Relaxed structures: LiUFe4P4

The amount of S in LiUFe4P4 was varied, by putting it in place of one P atom (site 1 of 2) in cells of 30 and 10 atoms. In each cell the atoms and the lattice relaxed.

LiUFe4P4 (Cmmm), relaxed in r2SCAN (our DFT code):
{"group": "Cmmm", "cell": {"a": 5.342, "b": 9.081, "c": 5.321}, "sites": [["Fe", "8m", 0.25, 0.25, 0.2486], ["Li", "2a", 0, 0, 0], ["P", "4i", 0, 0.375, 0], ["P", "4j", 0, 0.1306, 0.5], ["U", "2c", 0, 0.5, 0.5]]}

LiUFe4P4 (Cmmm), relaxed in PBEsol+SOC (our DFT code):
{"group": "Cmmm", "cell": {"a": 5.305, "b": 9.071, "c": 5.29}, "sites": [["Fe", "8m", 0.25, 0.25, 0.248], ["Li", "2a", 0, 0, 0], ["P", "4i", 0, 0.3757, 0], ["P", "4j", 0, 0.1291, 0.5], ["U", "2c", 0, 0.5, 0.5]]}

LiUFe4P4 (Cmmm), relaxed in r2SCAN+rVV10 (our DFT code):
{"group": "Cmmm", "cell": {"a": 5.33, "b": 9.054, "c": 5.308}, "sites": [["Fe", "8m", 0.25, 0.25, 0.2485], ["Li", "2a", 0, 0, 0], ["P", "4i", 0, 0.3753, 0], ["P", "4j", 0, 0.1301, 0.5], ["U", "2c", 0, 0.5, 0.5]]}

S substituting for P (site 1 of 2) in LiUFe4P4 (Cmmm), 8.33% S, relaxed in r2SCAN (our DFT code):
30
Lattice="5.6406 -1.8752 -4.5657 -5.6406 1.8752 -4.5657 0.0078 7.5243 0" pbc="T T T"
Li 0 0 -9.13
U 0.004 3.762 -9.102
Fe 0.006 1.869 -6.862
Fe -1.894 3.765 -6.864
Fe 1.901 3.759 -6.864
Fe 0.002 5.656 -6.862
Fe 1.881 0.006 -6.839
Fe -1.873 7.518 -6.839
P 0.004 3.762 -5.855
P 0 0 -5.697
P 3.758 -0.004 -5.735
P -3.761 3.753 -5.693
P 3.769 3.771 -5.693
P -3.75 7.529 -5.735
Li 1.914 1.849 -4.603
U -1.865 1.888 -4.56
U 1.873 5.637 -4.56
Li -1.907 5.675 -4.603
P 0 0 -3.422
P 3.751 -0.006 -3.383
P -3.747 3.75 -3.426
P 3.755 3.775 -3.426
P -3.744 7.53 -3.383
S 0.004 3.762 -3.316
Fe 1.873 0.005 -2.278
Fe 0.002 1.888 -2.277
Fe -1.866 3.762 -2.273
Fe 1.874 3.763 -2.273
Fe 0.006 5.636 -2.277
Fe -1.865 7.519 -2.278

S substituting for P (site 1 of 2) in LiUFe4P4 (Cmmm), 8.33% S, relaxed in PBEsol (VASP):
30
Lattice="5.6109 -1.8685 -4.5411 -5.6109 1.8685 -4.5411 0.0027 7.4823 0" pbc="T T T"
Li 0 0 -9.081
U 0.001 3.741 -9.043
Fe 1.869 0.007 -6.8
Fe 0.006 1.857 -6.822
Fe -1.887 3.745 -6.822
Fe 1.89 3.737 -6.822
Fe -0.004 5.625 -6.822
Fe -1.866 7.475 -6.8
P 0.001 3.741 -5.779
P 0 0 -5.652
P 3.743 -0.002 -5.688
P -3.748 3.739 -5.653
P 3.751 3.743 -5.653
P -3.74 7.484 -5.688
Li 1.901 1.843 -4.571
Li -1.898 5.64 -4.571
U -1.86 1.877 -4.539
U 1.863 5.605 -4.539
P 0 0 -3.414
P 3.73 -0.01 -3.38
P -3.729 3.732 -3.417
P 3.731 3.75 -3.417
P -3.727 7.492 -3.38
S 0.001 3.741 -3.343
Fe 1.861 0.005 -2.264
Fe 0.003 1.88 -2.275
Fe -1.855 3.745 -2.271
Fe 1.858 3.738 -2.271
Fe 0 5.602 -2.275
Fe -1.858 7.477 -2.264

S substituting for P (site 1 of 2) in LiUFe4P4 (Cmmm), 8.33% S, relaxed in r2SCAN+rVV10 (our DFT code):
30
Lattice="5.6279 -1.8715 -4.5496 -5.6279 1.8715 -4.5496 0.007 7.5069 0" pbc="T T T"
Li 0 0 -9.098
U 0.004 3.753 -9.07
Fe 1.876 0.006 -6.815
Fe 0.006 1.865 -6.835
Fe -1.889 3.756 -6.837
Fe 1.896 3.751 -6.837
Fe 0.001 5.642 -6.835
Fe -1.869 7.501 -6.815
P 0.004 3.753 -5.821
P 0 0 -5.675
P 3.75 -0.004 -5.711
P -3.754 3.746 -5.672
P 3.761 3.761 -5.672
P -3.743 7.511 -5.711
Li 1.909 1.847 -4.584
Li -1.902 5.66 -4.584
U -1.863 1.883 -4.544
U 1.87 5.624 -4.544
P 0 0 -3.412
P 3.743 -0.006 -3.374
P -3.74 3.742 -3.415
P 3.747 3.765 -3.415
P -3.736 7.513 -3.374
S 0.004 3.753 -3.316
Fe 1.868 0.005 -2.27
Fe 0.002 1.885 -2.272
Fe -1.862 3.754 -2.268
Fe 1.869 3.753 -2.268
Fe 0.005 5.622 -2.272
Fe -1.861 7.502 -2.27

S substituting for P (site 1 of 2) in LiUFe4P4 (Cmmm), 25% S, relaxed in r2SCAN (our DFT code):
10
Lattice="1.8729 1.8729 -4.6024 1.8729 1.8729 4.6024 3.7509 -3.7509 0" pbc="T T T"
S 3.748 -0.003 -3.376
Fe 3.754 -1.867 -2.298
Fe 1.884 0.004 -2.298
Fe 5.613 -0.009 -2.298
Fe 3.742 1.862 -2.298
P 1.873 1.873 -1.114
U 3.748 -0.003 0.045
P 1.873 1.873 1.153
P 3.748 -0.003 3.36
Li 1.873 1.873 4.523

S substituting for P (site 1 of 2) in LiUFe4P4 (Cmmm), 25% S, relaxed in PBEsol (VASP):
10
Lattice="1.8604 1.8604 -4.569 1.8604 1.8604 4.569 3.7327 -3.7327 0" pbc="T T T"
S 3.727 -0.006 -3.382
Fe 3.737 -1.857 -2.287
Fe 1.875 0.004 -2.287
Fe 5.578 -0.016 -2.287
Fe 3.717 1.845 -2.287
P 1.86 1.86 -1.096
U 3.727 -0.006 0.046
P 1.86 1.86 1.136
P 3.727 -0.006 3.368
Li 1.86 1.86 4.506

S substituting for P (site 1 of 2) in LiUFe4P4 (Cmmm), 25% S, relaxed in PBEsol+SOC (our DFT code):
10
Lattice="1.858 1.858 -4.5972 1.858 1.858 4.5972 3.7281 -3.7281 0" pbc="T T T"
S 3.722 -0.006 -3.384
Fe 3.734 -1.857 -2.301
Fe 1.872 0.006 -2.301
Fe 5.573 -0.018 -2.301
Fe 3.71 1.844 -2.301
P 1.858 1.858 -1.109
U 3.722 -0.006 0.043
P 1.858 1.858 1.149
P 3.722 -0.006 3.374
Li 1.858 1.858 4.532

S substituting for P (site 1 of 2) in LiUFe4P4 (Cmmm), 25% S, relaxed in r2SCAN+rVV10 (our DFT code):
10
Lattice="1.8686 1.8686 -4.581 1.8686 1.8686 4.581 3.7429 -3.7429 0" pbc="T T T"
S 3.74 -0.003 -3.369
Fe 3.746 -1.863 -2.288
Fe 1.88 0.003 -2.288
Fe 5.6 -0.009 -2.288
Fe 3.734 1.857 -2.288
P 1.869 1.869 -1.109
U 3.74 -0.003 0.043
P 1.869 1.869 1.146
P 3.74 -0.003 3.354
Li 1.869 1.869 4.507
